Relaxed structures: Li4NbO4

Hydrostatic pressure was applied to Li4NbO4. The atoms and the lattice relaxed at each pressure.

Li4NbO4 (I4/m), at 4 GPa, relaxed in PBEsol (Quantum ESPRESSO):
{"group": "I4/m", "cell": {"a": 7.516, "c": 3.207}, "sites": [["Li", "8h", 0.1561, 0.3355, 0], ["Nb", "2a", 0, 0, 0], ["O", "8h", 0.0802, 0.7562, 0]]}

Li4NbO4 (I4/m), at 8 GPa, relaxed in PBEsol (Quantum ESPRESSO):
{"group": "I4/m", "cell": {"a": 7.417, "c": 3.168}, "sites": [["Li", "8h", 0.1553, 0.3366, 0], ["Nb", "2a", 0, 0, 0], ["O", "8h", 0.0809, 0.7539, 0]]}

Li4NbO4 (I4/m), at 12 GPa, relaxed in PBEsol (Quantum ESPRESSO):
{"group": "I4/m", "cell": {"a": 7.329, "c": 3.138}, "sites": [["Li", "8h", 0.1546, 0.3377, 0], ["Nb", "2a", 0, 0, 0], ["O", "8h", 0.0816, 0.7518, 0]]}

Li4NbO4 (I4/m), at 16 GPa, relaxed in PBEsol (Quantum ESPRESSO):
{"group": "I4/m", "cell": {"a": 7.246, "c": 3.116}, "sites": [["Li", "8h", 0.1541, 0.3388, 0], ["Nb", "2a", 0, 0, 0], ["O", "8h", 0.0824, 0.7498, 0]]}
